Relaxed structures: AuBiSeTe

In AuBiSeTe at 2 GPa, every Bi atom was replaced by Al, Sc, Ga or Tl. Each began in the structure of AuBiSeTe, and the atoms and the lattice relaxed at 2 GPa within its symmetry.

AuBiSeTe (P3m1), at 2 GPa, relaxed in PBE (VASP):
{"group": "P3m1", "cell": {"a": 4.368, "c": 7.507}, "sites": [["Au", "1c", "2/3", "1/3", 0.8929], ["Bi", "1a", 0, 0, 0.5644], ["Se", "1a", 0, 0, 0.9504], ["Te", "1c", "2/3", "1/3", 0.3323]]}

AuAlSeTe (P3m1), at 2 GPa, relaxed in PBE (VASP):
{"group": "P3m1", "cell": {"a": 4.293, "c": 6.918}, "sites": [["Al", "1a", 0, 0, 0.5368], ["Au", "1c", "2/3", "1/3", 0.9599], ["Se", "1a", 0, 0, 0.8748], ["Te", "1c", "2/3", "1/3", 0.3685]]}

AuGaSeTe (P3m1), at 2 GPa, relaxed in PBE (VASP):
{"group": "P3m1", "cell": {"a": 4.311, "c": 6.91}, "sites": [["Au", "1c", "2/3", "1/3", 0.9579], ["Ga", "1a", 0, 0, 0.534], ["Se", "1a", 0, 0, 0.8809], ["Te", "1c", "2/3", "1/3", 0.3671]]}
